Relaxed structures: Tl2PdHgCl6

In Tl2PdHgCl6, one Tl atom in 6 was replaced by In or Pb. All runs used one cell of 30 atoms, in which the atoms and the lattice relaxed.

Tl2PdHgCl6 (C2/m), relaxed in r2SCAN (VASP):
{"group": "C2/m", "cell": {"a": 11.704, "b": 6.921, "c": 8.014, "beta": 117.21}, "sites": [["Cl", "4i", 0.2231, 0, 0.1277], ["Cl", "8j", 0.053, 0.264, 0.3424], ["Hg", "2a", 0, 0, 0], ["Pd", "2d", 0, 0.5, 0.5], ["Tl", "4i", 0.2135, 0, 0.6972]]}

Tl2PdHgCl6 (C2/m), relaxed in PBEsol (VASP):
{"group": "C2/m", "cell": {"a": 11.472, "b": 6.823, "c": 7.909, "beta": 116.44}, "sites": [["Cl", "4i", 0.2257, 0, 0.1303], ["Cl", "8j", 0.0555, 0.2632, 0.3435], ["Hg", "2a", 0, 0, 0], ["Pd", "2d", 0, 0.5, 0.5], ["Tl", "4i", 0.2104, 0, 0.6961]]}

In substituting for Tl in Tl2PdHgCl6 (C2/m), 1 in 6, relaxed in r2SCAN (VASP):
30
Lattice="-3.5841 0 7.1835 8.1324 0 7.0087 5.8583 10.3726 -0.0874" pbc="T T T"
Tl 2.283 3.458 2.114
Cl 5.259 5.295 2.37
Cl 5.26 8.565 2.397
Pd 4.06 0 3.501
Pd 4.068 6.921 3.514
Cl 8.732 8.739 4.55
Cl 2.874 1.634 4.637
Cl 2.881 5.28 4.637
Cl 2.867 8.546 4.645
In 0.019 0 4.889
Tl 5.861 3.461 4.888
Cl 5.981 0 6.131
Cl 5.979 6.875 6.129
Cl 0.121 3.497 6.216
Hg 8.132 6.909 7.01
Hg 2.274 3.463 7.097
Hg -3.575 0 7.176
Cl 10.287 6.929 7.892
Cl 4.429 3.444 7.98
Cl -1.438 0 8.092
Tl 4.523 0 9.216
Tl 4.557 6.915 9.21
Cl 1.663 1.635 9.549
Cl 7.534 1.808 9.493
Cl 7.534 5.078 9.466
Cl 7.521 8.738 9.461
Pd 6.342 3.452 10.611
Cl 5.141 1.827 11.741
Cl 5.156 5.092 11.733
Tl 8.135 6.912 11.984

In substituting for Tl in Tl2PdHgCl6 (C2/m), 1 in 6, relaxed in PBEsol (VASP):
30
Lattice="-3.4642 0 7.1196 7.9995 0 7.0157 5.7318 10.2208 -0.0519" pbc="T T T"
Tl 2.28 3.409 2.129
Cl 5.186 5.206 2.392
Cl 5.185 8.439 2.404
Pd 3.988 0 3.51
Pd 4.005 6.818 3.513
Cl 2.807 1.614 4.626
Cl 2.827 5.2 4.627
Cl 2.817 8.43 4.624
Cl 8.538 8.607 4.574
In -0.006 0 4.869
Tl 5.731 3.41 4.888
Cl 5.869 0 6.113
Cl 5.862 6.79 6.113
Cl 0.131 3.431 6.165
Hg 7.998 6.815 7.018
Hg -3.451 0 7.109
Hg 2.266 3.405 7.07
Cl 10.135 6.83 7.923
Cl -1.326 0 8.035
Cl 4.403 3.391 7.975
Tl 4.519 0 9.193
Tl 4.548 6.812 9.197
Cl 1.705 1.616 9.514
Cl 7.452 1.781 9.472
Cl 7.454 5.015 9.46
Cl 7.437 8.605 9.462
Pd 6.273 3.403 10.581
Cl 5.084 1.791 11.692
Cl 5.095 5.021 11.694
Tl 7.999 6.811 11.956

Pb substituting for Tl in Tl2PdHgCl6 (C2/m), 1 in 6, spin-polarized, relaxed in r2SCAN (VASP):
30
Lattice="-3.5234 0 7.2363 7.9755 0 7.0593 5.7495 10.3801 -0.0885" pbc="T T T"
Tl 2.319 3.606 2.161
Cl 5.232 5.238 2.328
Cl 5.258 8.644 2.345
Pd 4.085 6.927 3.531
Pd 3.778 0 3.605
Cl 8.238 8.784 4.584
Pb -0.26 0 4.671
Cl 2.488 1.596 4.673
Cl 2.989 8.675 4.696
Cl 2.901 5.271 4.767
Tl 5.806 3.57 4.944
Cl 5.819 6.872 6.223
Cl 5.77 0 6.262
Cl 0.07 3.508 6.311
Hg 7.992 6.921 7.088
Hg 2.243 3.459 7.177
Cl -1.21 0 7.765
Cl 10.155 7.073 7.962
Cl 4.406 3.307 8.051
Tl 4.262 0 9.241
Tl 4.545 6.774 9.308
Cl 7.484 1.736 9.493
Cl 7.458 5.142 9.476
Cl 7.262 8.741 9.688
Cl 1.513 1.639 9.777
Pd 6.311 3.453 10.679
Cl 5.215 1.705 11.844
Cl 5.127 5.109 11.915
Tl 8.032 6.81 12.092
Hg 4.474 0 14.245

Pb substituting for Tl in Tl2PdHgCl6 (C2/m), 1 in 6, spin-polarized, relaxed in PBEsol (VASP):
30
Lattice="-3.4381 0 7.1253 7.8859 0 7.0016 5.662 10.2333 -0.0619" pbc="T T T"
Tl 2.319 3.551 2.143
Cl 5.178 5.162 2.329
Cl 5.189 8.513 2.321
Pd 4.042 6.832 3.498
Pd 3.732 0 3.583
Pb -0.234 0 4.642
Cl 2.445 1.579 4.627
Cl 2.953 8.551 4.642
Cl 8.107 8.654 4.566
Cl 2.875 5.198 4.71
Tl 5.725 3.524 4.911
Cl 5.743 6.761 6.135
Cl 5.679 0 6.181
Cl 0.081 3.473 6.197
Hg 7.902 6.819 7.031
Hg 2.24 3.414 7.093
Cl -1.128 0 7.638
Cl 10.051 6.97 7.933
Cl 4.39 3.264 7.995
Tl 4.262 0 9.139
Tl 4.543 6.682 9.206
Cl 7.413 1.72 9.385
Cl 7.402 5.071 9.393
Cl 7.206 8.61 9.6
Cl 1.544 1.623 9.661
Pd 6.266 3.401 10.561
Cl 5.177 1.683 11.706
Cl 5.099 5.035 11.773
Tl 7.948 6.71 11.975
Hg 4.455 0 14.089
